Relaxed structures: Ru

The outermost plane of Ru on both faces of a (10-10) film of Ru was replaced by Co, Ni or Pt. The film has 8 atoms in its cell. They relaxed, at the in-plane lattice that an earlier step gave it.

A (10-10) film of Ru, about 9 Å thick, relaxed in PBE (Quantum ESPRESSO):
8
Lattice="2.7211 0 0 0 4.2978 0 0 0 20.8506" pbc="T T F"
Ru 1.361 3.223 6.628
Ru 0 1.074 7.283
Ru 0 3.223 8.848
Ru 1.361 1.074 9.601
Ru 1.361 3.223 11.249
Ru 0 1.074 12.002
Ru 0 3.223 13.567
Ru 1.361 1.074 14.222

A (10-10) film of Ru, about 9 Å thick, with Co for the outermost Ru, spin-polarized, relaxed in PBE (Quantum ESPRESSO):
8
Lattice="2.7211 0 0 0 4.2978 0 0 0 20.6125" pbc="T T F"
Co 1.361 3.223 6.621
Ru 0 1.074 7.183
Ru 0 3.223 8.757
Ru 1.361 1.074 9.507
Ru 1.361 3.223 11.106
Ru 0 1.074 11.856
Ru 0 3.223 13.43
Co 1.361 1.074 13.991

A (10-10) film of Ru, about 9 Å thick, with Ni for the outermost Ru, spin-polarized, relaxed in PBE (Quantum ESPRESSO):
8
Lattice="2.7211 0 0 0 4.2978 0 0 0 20.6125" pbc="T T F"
Ni 1.361 3.223 6.64
Ru 0 1.074 7.186
Ru 0 3.223 8.774
Ru 1.361 1.074 9.52
Ru 1.361 3.223 11.092
Ru 0 1.074 11.838
Ru 0 3.223 13.426
Ni 1.361 1.074 13.973

A (10-10) film of Ru, about 9 Å thick, with Pt for the outermost Ru, relaxed in PBE (Quantum ESPRESSO):
8
Lattice="2.7211 0 0 0 4.2978 0 0 0 20.6125" pbc="T T F"
Pt 1.361 3.223 6.439
Ru 0 1.074 7.158
Ru 0 3.223 8.811
Ru 1.361 1.074 9.522
Ru 1.361 3.223 11.09
Ru 0 1.074 11.801
Ru 0 3.223 13.454
Pt 1.361 1.074 14.174
